Relaxed structures: CoPd5

Hydrostatic pressure was applied to CoPd5. The atoms and the lattice relaxed at each pressure.

CoPd5 (R32), spin-polarized, relaxed in PBEsol (VASP):
{"group": "R32", "cell": {"a": 4.684, "c": 13.315}, "sites": [["Co", "3a", 0, 0, 0], ["Pd", "6c", 0, 0, 0.3344], ["Pd", "9e", 0, 0.337, 0.5]]}

CoPd5 (R32), spin-polarized, relaxed in LDA (GPAW):
{"group": "R32", "cell": {"a": 4.643, "c": 13.203}, "sites": [["Co", "3a", 0, 0, 0], ["Pd", "6c", 0, 0, 0.3344], ["Pd", "9e", 0, 0.337, 0.5]]}

CoPd5 (R32), spin-polarized, relaxed in MS-PBEl (VASP):
{"group": "R32", "cell": {"a": 4.698, "c": 13.424}, "sites": [["Co", "3a", 0, 0, 0], ["Pd", "6c", 0, 0, 0.3341], ["Pd", "9e", 0, 0.3363, 0.5]]}

CoPd5 (R32), at 3 GPa, spin-polarized, relaxed in PBEsol (VASP):
{"group": "R32", "cell": {"a": 4.662, "c": 13.253}, "sites": [["Co", "3a", 0, 0, 0], ["Pd", "6c", 0, 0, 0.3344], ["Pd", "9e", 0, 0.337, 0.5]]}

CoPd5 (R32), at 3 GPa, spin-polarized, relaxed in LDA (GPAW):
{"group": "R32", "cell": {"a": 4.623, "c": 13.146}, "sites": [["Co", "3a", 0, 0, 0], ["Pd", "6c", 0, 0, 0.3344], ["Pd", "9e", 0, 0.337, 0.5]]}

CoPd5 (R32), at 3 GPa, spin-polarized, relaxed in MS-PBEl (VASP):
{"group": "R32", "cell": {"a": 4.675, "c": 13.354}, "sites": [["Co", "3a", 0, 0, 0], ["Pd", "6c", 0, 0, 0.3341], ["Pd", "9e", 0, 0.3364, 0.5]]}

CoPd5 (R32), at 6 GPa, spin-polarized, relaxed in PBEsol (VASP):
{"group": "R32", "cell": {"a": 4.641, "c": 13.195}, "sites": [["Co", "3a", 0, 0, 0], ["Pd", "6c", 0, 0, 0.3344], ["Pd", "9e", 0, 0.337, 0.5]]}

CoPd5 (R32), at 6 GPa, spin-polarized, relaxed in LDA (GPAW):
{"group": "R32", "cell": {"a": 4.604, "c": 13.096}, "sites": [["Co", "3a", 0, 0, 0], ["Pd", "6c", 0, 0, 0.3344], ["Pd", "9e", 0, 0.337, 0.5]]}

CoPd5 (R32), at 6 GPa, spin-polarized, relaxed in MS-PBEl (VASP):
{"group": "R32", "cell": {"a": 4.654, "c": 13.29}, "sites": [["Co", "3a", 0, 0, 0], ["Pd", "6c", 0, 0, 0.3341], ["Pd", "9e", 0, 0.3364, 0.5]]}

CoPd5 (R32), at 12 GPa, spin-polarized, relaxed in PBEsol (VASP):
{"group": "R32", "cell": {"a": 4.604, "c": 13.089}, "sites": [["Co", "3a", 0, 0, 0], ["Pd", "6c", 0, 0, 0.3344], ["Pd", "9e", 0, 0.3371, 0.5]]}

CoPd5 (R32), at 12 GPa, spin-polarized, relaxed in LDA (GPAW):
{"group": "R32", "cell": {"a": 4.57, "c": 12.998}, "sites": [["Co", "3a", 0, 0, 0], ["Pd", "6c", 0, 0, 0.3344], ["Pd", "9e", 0, 0.337, 0.5]]}

CoPd5 (R32), at 12 GPa, spin-polarized, relaxed in MS-PBEl (VASP):
{"group": "R32", "cell": {"a": 4.615, "c": 13.176}, "sites": [["Co", "3a", 0, 0, 0], ["Pd", "6c", 0, 0, 0.3341], ["Pd", "9e", 0, 0.3364, 0.5]]}
